Relaxed structures: Sr5CaO6

The amount of Y in Sr5CaO6 was varied, by putting it in place of one Sr atom (site 2 of 3) in cells of 48 and 12 atoms. In each cell the atoms and the lattice relaxed.

Sr5CaO6 (C2/m), relaxed in LDA (Quantum ESPRESSO):
{"group": "C2/m", "cell": {"a": 6.136, "b": 10.629, "c": 6.131, "beta": 109.49}, "sites": [["Ca", "2d", 0, 0.5, 0.5], ["O", "4i", 0.2417, 0.5, 0.2559], ["O", "8j", 0.2434, 0.3384, 0.7453], ["Sr", "2a", 0, 0, 0], ["Sr", "4g", 0, 0.3345, 0], ["Sr", "4h", 0, 0.1668, 0.5]]}

Sr5CaO6 (C2/m), relaxed in BEEF-vdW (VASP):
{"group": "C2/m", "cell": {"a": 6.337, "b": 10.977, "c": 6.332, "beta": 109.48}, "sites": [["Ca", "2d", 0, 0.5, 0.5], ["O", "4i", 0.2423, 0.5, 0.2558], ["O", "8j", 0.244, 0.338, 0.7459], ["Sr", "2a", 0, 0, 0], ["Sr", "4g", 0, 0.335, 0], ["Sr", "4h", 0, 0.1669, 0.5]]}

Sr5CaO6 (C2/m), relaxed in r2SCAN+rVV10 (our DFT code):
{"group": "C2/m", "cell": {"a": 6.228, "b": 10.788, "c": 6.223, "beta": 109.48}, "sites": [["Ca", "2d", 0, 0.5, 0.5], ["O", "4i", 0.2419, 0.5, 0.2561], ["O", "8j", 0.2436, 0.3383, 0.7455], ["Sr", "2a", 0, 0, 0], ["Sr", "4g", 0, 0.3346, 0], ["Sr", "4h", 0, 0.1668, 0.5]]}

Y substituting for Sr (site 2 of 3) in Sr5CaO6 (C2/m), 5% Y, relaxed in r2SCAN (our DFT code):
48
Lattice="-5.1826 5.3972 5.8589 5.1826 5.3972 -5.8589 -7.2767 -5.3972 -5.8737" pbc="T T T"
Sr -2.098 0.001 -11.723
Sr -3.132 1.805 -8.793
O -5.221 -1.732 -7.381
O -2.018 -0.011 -7.382
O -5.129 1.942 -7.208
O -2.26 3.653 -7.249
Sr -4.162 0.016 -5.87
Sr -7.273 1.785 -5.873
Sr -1.051 1.785 -5.867
Y -4.162 3.63 -5.87
Sr 2.068 3.597 -5.863
O -3.195 1.942 -4.532
O -6.063 3.653 -4.491
O -3.242 5.282 -4.48
O -6.208 -3.646 -4.369
O -3.103 -1.732 -4.359
O -6.305 -0.011 -4.358
O 0.036 3.641 -4.355
O 3.041 5.395 -4.343
Ca 1.01 5.346 -2.969
Sr -5.201 -1.801 -2.935
Ca -2.057 -0.051 -2.897
Ca -8.312 -0.002 -2.94
Sr -5.191 1.805 -2.947
Sr 1.035 1.789 -2.923
Sr -8.305 3.596 -2.946
Sr -2.088 3.587 -2.94
Ca -5.194 5.395 -2.941
Sr -2.082 7.186 -2.943
O -4.088 -0.003 -1.523
O -1.076 1.72 -1.517
O -7.298 1.751 -1.512
O -4.189 3.654 -1.502
O -0.961 5.405 -1.523
O -4.19 7.135 -1.519
O -1.083 9.039 -1.512
O -10.264 -0.116 -1.401
Sr -6.226 0.001 -0.017
Sr -9.344 1.8 -0.011
Sr -3.115 1.782 -0.004
Sr -6.229 3.612 -0.006
Sr 0 3.612 -0.001
Sr -3.115 5.395 -0.004
O -5.153 1.72 1.509
O -2.041 3.654 1.495
O -5.269 5.405 1.516
O -2.039 7.135 1.512
Sr -4.141 3.587 2.932

Y substituting for Sr (site 2 of 3) in Sr5CaO6 (C2/m), 5% Y, relaxed in PBEsol (our DFT code):
48
Lattice="-5.1459 5.3584 5.8178 5.1459 5.3584 -5.8178 -7.2249 -5.3584 -5.8323" pbc="T T T"
Sr -2.082 0 -11.641
Sr -3.11 1.792 -8.732
O -5.183 -1.721 -7.331
O -2.004 -0.011 -7.328
O -5.093 1.929 -7.156
O -2.243 3.626 -7.2
Sr -4.132 0.016 -5.829
Sr -7.221 1.772 -5.831
Sr -1.043 1.771 -5.827
Y -4.132 3.602 -5.829
Sr 2.053 3.572 -5.821
O -3.172 1.929 -4.501
O -6.021 3.626 -4.458
O -3.217 5.245 -4.449
O -6.165 -3.619 -4.338
O -3.082 -1.721 -4.326
O -6.26 -0.011 -4.329
O 0.036 3.617 -4.324
O 3.021 5.356 -4.314
Sr -5.163 -1.788 -2.916
Ca -2.042 -0.051 -2.876
Ca -8.253 -0.002 -2.919
Sr -5.154 1.792 -2.926
Sr 1.027 1.777 -2.904
Sr -8.247 3.57 -2.924
Sr -2.074 3.562 -2.919
Ca 1.003 5.308 -2.949
Ca -5.158 5.357 -2.921
Sr -2.067 7.135 -2.921
O -4.061 -0.002 -1.512
O -7.245 1.739 -1.501
O -1.067 1.712 -1.505
O -4.156 3.625 -1.489
O -0.958 5.365 -1.51
O -4.16 7.084 -1.509
O -1.075 8.975 -1.502
O -10.194 -0.113 -1.391
Sr -6.182 0 -0.016
Sr -9.278 1.785 -0.011
Sr -3.093 1.771 -0.004
Sr -6.184 3.585 -0.005
Sr -0.001 3.585 -0.002
Sr -3.093 5.355 -0.004
O -5.118 1.712 1.498
O -2.029 3.625 1.481
O -5.228 5.365 1.503
O -2.025 7.084 1.501
Sr -4.111 3.562 2.912

Y substituting for Sr (site 2 of 3) in Sr5CaO6 (C2/m), 5% Y, relaxed in BEEF-vdW (VASP):
48
Lattice="-5.251 5.4703 5.9387 5.251 5.4703 -5.9387 -7.3739 -5.4703 -5.9548" pbc="T T T"
Sr -2.122 0 -11.881
Sr -3.176 1.832 -8.912
O -5.292 -1.759 -7.482
O -2.048 -0.011 -7.483
O -5.193 1.979 -7.297
O -2.294 3.702 -7.346
Sr -4.218 0.02 -5.951
Sr -7.367 1.808 -5.953
Y -4.218 3.679 -5.951
Sr -1.069 1.808 -5.949
Sr 2.095 3.648 -5.943
O -3.242 1.979 -4.604
O -6.141 3.702 -4.555
O -3.285 5.351 -4.545
O -6.294 -3.691 -4.43
O -3.144 -1.759 -4.419
O -6.387 -0.011 -4.419
O 0.035 3.692 -4.417
O 3.084 5.468 -4.402
Sr -5.265 -1.825 -2.981
Ca -8.422 -0.001 -2.981
Sr -5.259 1.832 -2.989
Sr 1.045 1.815 -2.966
Sr -8.421 3.645 -2.982
Sr -2.121 3.634 -2.983
Ca 1.015 5.409 -3.019
Ca -5.265 5.469 -2.982
Sr -2.107 7.285 -2.98
Ca -2.077 -0.061 -2.928
O -4.145 -0.003 -1.545
O -1.088 1.748 -1.535
O -7.393 1.779 -1.533
O -4.239 3.698 -1.517
O -0.979 5.477 -1.544
O -4.245 7.234 -1.539
O -1.096 9.162 -1.53
O -10.402 -0.12 -1.417
Sr -6.314 0 -0.02
Sr -9.469 1.818 -0.012
Sr -3.156 1.805 -0.004
Sr -6.311 3.663 -0.006
Sr -0.002 3.663 -0.002
Sr -3.156 5.467 -0.004
O -5.225 1.748 1.527
O -2.073 3.698 1.509
O -5.334 5.477 1.536
O -2.068 7.234 1.531
Sr -4.191 3.634 2.975

Y substituting for Sr (site 2 of 3) in Sr5CaO6 (C2/m), 5% Y, relaxed in r2SCAN+rVV10 (our DFT code):
48
Lattice="-5.1642 5.3763 5.8372 5.1642 5.3763 -5.8372 -7.2494 -5.3763 -5.8508" pbc="T T T"
Sr -3.12 1.797 -8.76
O -5.2 -1.726 -7.354
O -2.009 -0.011 -7.354
O -5.113 1.928 -7.185
O -2.25 3.639 -7.223
Sr -7.248 1.778 -5.851
Sr -4.146 0.014 -5.847
Sr -1.044 1.778 -5.844
Y -4.146 3.615 -5.847
Sr 2.061 3.583 -5.841
Sr 5.158 5.377 -5.83
O -3.179 1.928 -4.51
O -6.042 3.639 -4.472
O -3.229 5.262 -4.461
O -6.185 -3.633 -4.352
O -3.092 -1.726 -4.341
O -6.283 -0.011 -4.341
O 0.036 3.629 -4.338
O 3.031 5.375 -4.327
Ca 1.011 5.332 -2.953
Sr -5.186 -1.794 -2.922
Ca -8.281 -0.002 -2.928
Ca -2.054 -0.044 -2.891
Sr -5.173 1.797 -2.934
Sr 1.034 1.782 -2.911
Sr -8.271 3.582 -2.936
Sr -2.078 3.575 -2.927
Ca -5.175 5.374 -2.93
Sr -2.076 7.158 -2.933
O -4.073 -0.002 -1.517
O -7.271 1.743 -1.506
O -1.072 1.716 -1.51
O -4.173 3.64 -1.496
O -0.959 5.384 -1.517
O -4.175 7.107 -1.514
O -1.079 9.005 -1.506
O -10.227 -0.114 -1.396
Sr -6.201 0 -0.014
Sr -9.31 1.795 -0.01
Sr -3.103 1.779 -0.003
Sr -6.206 3.596 -0.005
Sr -0.001 3.596 -0.002
Sr -3.103 5.374 -0.003
O -5.135 1.716 1.504
O -2.034 3.64 1.489
O -5.248 5.384 1.51
O -2.032 7.107 1.507
Sr -4.129 3.575 2.92

Y substituting for Sr (site 2 of 3) in Sr5CaO6 (C2/m), 5% Y, relaxed in HSE06 (our DFT code):
48
Lattice="-5.175 5.3936 5.8516 5.175 5.3936 -5.8516 -7.2698 -5.3936 -5.8698" pbc="T T T"
Sr -2.096 0.001 -11.712
Sr -3.131 1.804 -8.785
O -5.218 -1.732 -7.374
O -2.02 -0.011 -7.375
O -5.124 1.943 -7.199
O -2.263 3.65 -7.24
Sr -4.159 0.018 -5.865
Sr -7.265 1.781 -5.868
Sr -1.052 1.781 -5.863
Y -4.159 3.627 -5.865
Sr 2.064 3.597 -5.856
O -3.194 1.943 -4.531
O -6.054 3.65 -4.49
O -3.239 5.275 -4.479
O -6.203 -3.641 -4.367
O -3.099 -1.732 -4.356
O -6.297 -0.011 -4.355
O 0.033 3.639 -4.354
O 3.039 5.391 -4.338
Ca 1.005 5.34 -2.969
Sr -5.19 -1.8 -2.939
Ca -2.052 -0.053 -2.892
Ca -8.303 -0.002 -2.938
Sr -5.186 1.804 -2.945
Sr 1.029 1.791 -2.923
Sr -8.302 3.594 -2.94
Sr -2.088 3.585 -2.939
Ca -5.189 5.392 -2.941
Sr -2.077 7.184 -2.937
O -4.086 -0.003 -1.523
O -1.074 1.722 -1.514
O -7.289 1.752 -1.512
O -4.181 3.649 -1.498
O -0.963 5.4 -1.521
O -4.184 7.132 -1.518
O -1.08 9.033 -1.506
O -10.253 -0.119 -1.4
Sr -6.221 0.001 -0.019
Sr -9.334 1.794 -0.014
Sr -3.111 1.78 -0.005
Sr -6.221 3.611 -0.007
Sr -0.001 3.611 -0.002
Sr -3.111 5.391 -0.005
O -5.149 1.722 1.505
O -2.042 3.649 1.489
O -5.259 5.4 1.512
O -2.038 7.132 1.509
Sr -4.134 3.585 2.93

Y substituting for Sr (site 2 of 3) in Sr5CaO6 (C2/m), 5% Y, relaxed in LDA (SIESTA):
48
Lattice="-5.0922 5.3002 5.7567 5.0922 5.3002 -5.7567 -7.1466 -5.3002 -5.7684" pbc="T T T"
Sr -3.074 1.77 -8.64
O -5.124 -1.703 -7.252
O -1.979 -0.01 -7.249
O -5.043 1.893 -7.092
O -2.212 3.586 -7.127
Sr -4.087 0.01 -5.766
Sr -1.027 1.755 -5.761
Sr 2.033 3.53 -5.76
Y -4.087 3.562 -5.766
Sr 5.083 5.301 -5.751
O -3.13 1.893 -4.439
O -5.962 3.586 -4.404
O -3.18 5.192 -4.396
O -6.098 -3.583 -4.291
O -3.05 -1.703 -4.279
O -6.194 -0.01 -4.282
O 0.038 3.578 -4.274
O 2.99 5.299 -4.27
Sr -5.116 -1.769 -2.878
Ca -8.163 -0.001 -2.888
Ca -2.029 -0.038 -2.856
Sr -5.1 1.77 -2.891
Sr 1.022 1.756 -2.869
Sr -8.15 3.531 -2.896
Sr -2.046 3.525 -2.883
Ca -5.103 5.299 -2.886
Ca 1.002 5.262 -2.907
Sr -2.05 7.056 -2.893
O -4.017 -0.001 -1.493
O -7.168 1.718 -1.484
O -1.055 1.696 -1.489
O -4.112 3.586 -1.474
O -0.948 5.307 -1.493
O -4.117 7.006 -1.491
O -1.065 8.879 -1.488
O -10.086 -0.108 -1.379
Sr -6.111 0.001 -0.011
Sr -9.179 1.773 -0.009
Sr -3.06 1.758 -0.003
Sr -6.119 3.541 -0.003
Sr -0.001 3.541 -0.003
Sr -3.06 5.298 -0.003
Sr 0 7.055 -0.001
O -5.064 1.696 1.483
O -2.007 3.586 1.468
O -5.172 5.307 1.487
O -2.002 7.006 1.486
Sr -4.074 3.525 2.878

Y substituting for Sr (site 2 of 3) in Sr5CaO6 (C2/m), 20% Y, relaxed in r2SCAN (our DFT code):
12
Lattice="-2.0383 0 5.7793 6.1805 0 0.0214 3.0902 5.3414 0.0107" pbc="T T T"
Sr 6.18 0.008 0.021
Sr 3.09 1.781 0.011
Y 6.18 3.578 0.021
O 0.984 1.869 1.384
O 4.293 3.614 1.418
O 7.079 5.224 1.433
Sr 5.161 1.755 2.911
Sr 2.071 3.552 2.9
Ca 5.161 5.303 2.911
O 3.158 1.869 4.417
O 6.03 3.614 4.404
O 3.244 5.224 4.389

Y substituting for Sr (site 2 of 3) in Sr5CaO6 (C2/m), 20% Y, relaxed in PBEsol (our DFT code):
12
Lattice="-2.0242 0 5.7376 6.1349 0 0.0202 3.0675 5.3011 0.0101" pbc="T T T"
Sr 6.135 0.007 0.02
Sr 3.067 1.768 0.01
Y 6.135 3.549 0.02
O 0.977 1.856 1.374
O 4.259 3.585 1.409
O 7.029 5.185 1.42
Sr 5.123 1.742 2.889
Sr 2.055 3.526 2.879
Ca 5.123 5.263 2.889
O 3.134 1.856 4.384
O 5.987 3.585 4.369
O 3.217 5.185 4.358

Y substituting for Sr (site 2 of 3) in Sr5CaO6 (C2/m), 20% Y, relaxed in LDA (Quantum ESPRESSO):
12
Lattice="-2.0031 0 5.674 6.0696 0 0.0196 3.0348 5.2405 0.0098" pbc="T T T"
Sr 6.07 0.005 0.02
Sr 3.035 1.75 0.01
Y 6.07 3.507 0.02
O 0.969 1.83 1.361
O 4.211 3.545 1.398
O 6.954 5.129 1.405
Sr 2.033 3.487 2.847
Sr 5.068 1.717 2.857
Ca 5.068 5.21 2.857
O 3.098 1.83 4.332
O 5.925 3.545 4.315
O 3.182 5.129 4.308

Y substituting for Sr (site 2 of 3) in Sr5CaO6 (C2/m), 20% Y, relaxed in BEEF-vdW (VASP):
12
Lattice="-2.0609 0 5.8565 6.2565 0 0.0243 3.1282 5.4161 0.0121" pbc="T T T"
Sr 6.256 0.011 0.024
Sr 3.128 1.803 0.012
Y 6.256 3.629 0.024
O 0.99 1.907 1.394
O 4.348 3.663 1.433
O 7.167 5.292 1.453
Sr 2.098 3.6 2.94
Sr 5.226 1.784 2.953
Ca 5.226 5.361 2.953
O 3.205 1.907 4.487
O 6.104 3.663 4.472
O 3.285 5.292 4.452

Y substituting for Sr (site 2 of 3) in Sr5CaO6 (C2/m), 20% Y, relaxed in r2SCAN+rVV10 (our DFT code):
12
Lattice="-2.0316 0 5.7581 6.1585 0 0.0207 3.0792 5.3208 0.0103" pbc="T T T"
Sr 6.158 0.006 0.021
Sr 3.079 1.776 0.01
Y 6.158 3.563 0.021
O 0.983 1.858 1.382
O 4.276 3.6 1.414
O 7.055 5.206 1.428
Sr 5.143 1.746 2.9
Sr 2.063 3.54 2.889
Ca 5.143 5.29 2.9
O 3.144 1.858 4.397
O 6.009 3.6 4.385
O 3.231 5.206 4.372

Y substituting for Sr (site 2 of 3) in Sr5CaO6 (C2/m), 20% Y, relaxed in HSE06 (our DFT code):
12
Lattice="-2.035 0 5.7693 6.1698 0 0.0211 3.0849 5.3408 0.0106" pbc="T T T"
Sr 6.17 0.007 0.021
Sr 3.085 1.781 0.011
Y 6.17 3.579 0.021
O 0.98 1.87 1.379
O 4.286 3.612 1.413
O 7.067 5.223 1.429
Sr 5.152 1.763 2.906
Sr 2.067 3.552 2.895
Ca 5.152 5.295 2.906
O 3.155 1.87 4.411
O 6.019 3.612 4.399
O 3.238 5.223 4.383
